Crystal record: ScNbSiGe (Pmc21)

ScNbSiGe was built from ScVSiGe (Pmc21; itself made from ZrSi by substitution) by replacing V by Nb.

Method
PBEsol: plane-wave DFT (GPAW), gave the structure
SevenNet-l3i5: machine-learned potential, relaxed for itself

Computing times, on virtual CPUs of a shared server
Method | k-points | One run
PBEsol (GPAW) | 10×7×5 | 5 min on 2 CPUs
SevenNet-l3i5 | n/a | under 1 s on 1 CPU
One run is the wall time to compute the 8-atom cell from scratch, at fixed geometry with those k-points, plus any analysis of its bands, orbitals and charges, which differs between methods.

The density of states is a broadened average over interpolated bands, and can be 20% or more from the value at the Fermi level itself.

Structure
Orthorhombic, Pmc21 (No. 26), with a = 3.766 Å, b = 5.179 Å, c = 6.786 Å
Si 2a (0, 0.397, 0.045)
Sc 2b (1/2, 0.380, 0.324)
Nb 2a (0, 0.126, 0.676)
Ge 2b (1/2, 0.103, 0.955)

Stability
At 0 K, SevenNet-l3i5 finds no imaginary vibration in a supercell of 32 atoms.

Properties
Property | PBEsol | SevenNet-l3i5
Formation energy (eV/atom) | −0.702 | −0.644
Volume per atom (Å³) | 16.54 | 17.19
Bulk modulus (GPa) | n/a | 144
Density of states at E_F (states/eV per atom) | 0.26 | n/a

It has no band gap in PBEsol, and the states at the Fermi level are mainly Nb d and Sc d.